Computed properties of Ge2ZrO6 (Immm)

This crystal was derived from Hf2ZrO6 (Immm; itself made from HfO2 by substitution) by replacing Hf by Ge.

How was it computed?
The geometry is from PBE (VASP, 520 eV cutoff) under symmetry constraints. Single-point runs followed with the hybrid HSE06@PBE (GPAW).

Computing times, on virtual CPUs of a shared server
Method | k-points | One run
PBE (VASP) | 9×9×9 | not given
HSE06@PBE (GPAW) | 5×5×5 | 12 min on 6 CPUs
One run is the wall time to compute the 9-atom cell from scratch, at fixed geometry with those k-points, plus any analysis of its bands, orbitals and charges, which differs between methods.

The cell's proportions changed by 25% as it relaxed. A machine-learned potential finds that this structure, once disturbed, distorts and gains at least 455 meV per atom.

Where are the atoms?
The crystal is orthorhombic (Immm). Its primitive cell in POSCAR format:
Ge2ZrO6
1.0
-3.9455 0 0
0 4.989 0
1.9727 -2.4945 -4.7414
O Zr Ge
6 1 2
Direct
0.5 0.2595 0
0.5 0.7405 0
0.8221 0.5679 0.6443
0.8221 0.0764 0.6443
0.1779 0.9236 0.3557
0.1779 0.4321 0.3557
0 0 0
0.3297 0.3297 0.6593
0.6703 0.6703 0.3407

Zr has 8 O at 2.11 to 2.36 Å; Ge has 8 O at 1.92 to 2.32 Å.

What does the calculation predict?
Band gap (eV): PBE gives 0.56, HSE06@PBE gives 1.82
Formation energy (eV/atom): PBE gives −1.712
Volume per atom (Å³): PBE gives 10.37
Harmonic-mean electron mass (m_e): PBE gives 0.233
Harmonic-mean hole mass (m_e): PBE gives 1.64

In PBE the gap is indirect; the valence edge is mainly O p; the conduction edge is mainly Ge s, O p and O s. The machine-learned potential SevenNet-0 has no result, as it relaxes the crystal to another structure.